Tetragonal CaCuAsF from first principles

This crystal was built from SrCuAsF (P4/nmm) by replacing Sr by Ca.

Our DFT code relaxed the cell in r2SCAN, with our DFT code's soft PAW datasets, plane waves to 500 eV, Gaussian smearing of 0.1 eV. That geometry also served for the hybrid HSE06 (our DFT code). A copy was also relaxed with PBEsol (our DFT code) and the machine-learned potential PET-MAD-S 1.6.

Computing times, on virtual CPUs of a shared AMD EPYC server
Method | k-points | One run
r2SCAN (our DFT code) | 9×9×4 | 43 s on 1 CPU
r2SCAN (GPAW) | 9×9×4 | not given
PBEsol (our DFT code) | 9×9×4 | 23 s on 1 CPU
r2SCAN+D3(BJ)-ATM (our DFT code) | 9×9×4 | 26 s on 1 CPU
TM (VASP) | 9×9×4 | not given
HSE06 (our DFT code) | 7×7×3 | 63 s on 2 CPUs
HSEsol (our DFT code) | 7×7×3 | 70 s on 2 CPUs
PET-MAD-S 1.6 | n/a | under 1 s on 1 CPU
One run is the wall time to compute the 8-atom cell from scratch, at fixed geometry with those k-points, plus any analysis of its bands, orbitals and charges, which differs between methods.

HSE06 tends to make a metal's bands too wide and its moments too large, so a GGA is often nearer to measurement. The density of states is a broadened average over interpolated bands, and can be 20% or more from the value at the Fermi level itself.

The crystal is tetragonal, P4/nmm (No. 129, origin choice 1), with a = 3.797 Å, c = 9.065 Å. Its sites are F 2b (0, 0, 1/2); Cu 2a (0, 0, 0); As 2c (0, 1/2, 0.170); Ca 2c (1/2, 0, 0.353).

At 0 K, PBEsol finds no imaginary vibration at the zone centre.

Property | r2SCAN | HSE06 | PBEsol | PET-MAD-S 1.6
Formation energy (eV/atom) | −1.926 | n/a | −1.757 | −1.953
Volume per atom (Å³) | 16.33 | n/a | 15.96 | 16.35
Bulk modulus (GPa) | n/a | n/a | 74 | 72
Density of states at E_F (states/eV per atom) | 0.35 | 0.22 | 0.37 | n/a
Highest phonon at Γ (cm⁻¹) | n/a | n/a | 352 | 345

It has no band gap in r2SCAN, and the states at the Fermi level are mainly As p and Cu d. It has none in HSE06 or HSEsol either. With 12×12×6 k-points in place of 9×9×4, r2SCAN gives a density of states at E_F of 0.38 states/eV per atom.